Crystal record: GdCo6Ge6 (Cmcm)

The starting structure is that of TbFe6Ge6 (Cmcm), with Tb replaced by Gd, and Fe replaced by Co.

Method
VASP relaxed the atoms and the lattice in PBE+U, with PBE PAW potentials (Co, Ge_d, Gd), a 520 eV cutoff, Gaussian smearing of 0.1 eV, U = 6 eV on Gd f and 4×4×5 k-points along the computed cell's own vectors. The spins are collinear and spin–orbit coupling is left out, so no moment has an orbital part. An atom's moment is the part within a sphere round it, so the atoms' moments needn't add up to the cell's. In a test, a search of spin orders like the one below ended with antiparallel spins for three in four known antiferromagnets, and with parallel ones for seven in eight ferromagnets.

Computing times, on virtual CPUs of a shared Intel Xeon server
Method | k-points | Work | Runs | Total CPU time
PBE+U (VASP) | 4×4×5 | 1 cell of 26 atoms, relaxed | 4 | 34 h
A total includes any relaxation, mostly from another method's geometry, and further runs for band edges, spin states, other properties or references, whose cells and meshes can differ.

The PBE+U formation energy is against the pure elements, each relaxed by the same method, and has no fitted corrections. In a test on known compounds, such values lay typically 0.05 eV per atom from measured enthalpies, and over 0.18 in one case of ten. It doesn't show whether the crystal is stable against other compounds.

Results
Net spin moment of the 26-atom cell: PBE+U gives 14.53 μB
Formation energy: PBE+U gives −0.320 eV/atom
Volume: PBE+U gives 13.70 Å³ per atom

In PBE+U the state given has parallel spins, and no gap or one of under 0.1 eV. Its spins started with sizes of 2.5 μB on Co and 7 μB on Gd. The crystal was first relaxed from a start with the spin of Gd opposed to those of the 3d metals, and two other patterns of signs were then tried at that geometry. The first state is the one given. The nearest other had antiparallel spins that cancel, and lay 3 meV per atom of Gd above it. So small a difference leaves the true order open. The relaxation kept the symmetry of the atoms and their starting spins. Any distortions of under 0.02 Å were then averaged out.

Structure
The crystal is orthorhombic (Cmcm). Its 26-atom cell in fractional coordinates:
a, b, c = 9.679, 9.679, 5.113 Å; α, β, γ = 90°, 90°, 131.98°
Co 0.1269 0.3768 0.75
Co 0.8731 0.6232 0.25
Co 0.7483 0.7483 0
Co 0.2517 0.2517 0.5
Co 0.2517 0.2517 0
Co 0.7483 0.7483 0.5
Co 0 0.5 0
Co 0 0.5 0.5
Co 0.5 0 0
Co 0.5 0 0.5
Co 0.3768 0.1269 0.25
Co 0.6232 0.8731 0.75
Ge 0.7786 0.5303 0.75
Ge 0.2214 0.4697 0.25
Ge 0.7045 0.2955 0.25
Ge 0.2955 0.7045 0.75
Ge 0.2115 0.7885 0.25
Ge 0.7885 0.2115 0.75
Ge 0.5408 0.4592 0.25
Ge 0.4592 0.5408 0.75
Ge 0.0418 0.9582 0.25
Ge 0.9582 0.0418 0.75
Ge 0.4697 0.2214 0.75
Ge 0.5303 0.7786 0.25
Gd 0.1272 0.8728 0.75
Gd 0.8728 0.1272 0.25

Spin moments in μB, in the same order of atoms:
PBE+U: 0.01 0.01 0.01 0.01 0.01 0.01 0.01 0.01 0.01 0.01 0.01 0.01 0.00 0.00 0.00 0.00 0.00 0.00 0.00 0.00 0.00 0.00 0.00 0.00 6.91 6.91